Computed properties of Cu2Sn2P3Sb (C2)

Cu2Sn2P3Sb was derived from Zn2Sn2P3Sb (C2) by replacing Zn by Cu.

The geometry is from r2SCAN (VASP, 500 eV cutoff) under symmetry constraints. Values from the machine-learned potential MACE-MPA-0 follow a separate relaxation.

Computing times, on virtual CPUs of a shared AMD EPYC server
Method | k-points | One run
r2SCAN (VASP) | 8×8×8 | not given
r2SCAN (GPAW) | 8×8×8 | 12 min on 8 CPUs
HSE06 (VASP) | 4×4×4 | not given
MACE-MPA-0 | n/a | under 1 s on 1 CPU
One run is the wall time to compute the 8-atom cell from scratch, at fixed geometry with those k-points, plus any analysis of its bands, orbitals and charges, which differs between methods.

The formation energy's elemental references include orthorhombic P. The density of states is a broadened average over interpolated bands, and can be 20% or more from the value at the Fermi level itself.

The crystal is monoclinic (C2). Its primitive cell in POSCAR format:
Cu2Sn2P3Sb
1.0
6.3208 -2.8298 0.1107
6.3208 2.8298 0.1107
-2.4394 0 5.0677
P Cu Sn Sb
3 2 2 1
Direct
0.1817 0.8183 0.5
0.9704 0.5259 0.7873
0.4741 0.0296 0.2127
0.1474 0.1293 0.8558
0.8707 0.8526 0.1442
0.5941 0.6684 0.3932
0.3316 0.4059 0.6068
0.7881 0.2119 0

Property | Method and value
Formation energy (eV/atom) | r2SCAN gives −0.015, MACE-MPA-0 gives −0.009
Volume per atom (Å³) | r2SCAN gives 22.85, MACE-MPA-0 gives 23.64
Bulk modulus (GPa) | MACE-MPA-0 gives 55
Density of states at E_F (states/eV per atom) | r2SCAN gives 0.43

It has no band gap in r2SCAN.

At 0 K, MACE-MPA-0 finds no imaginary vibration in a supercell of 64 atoms.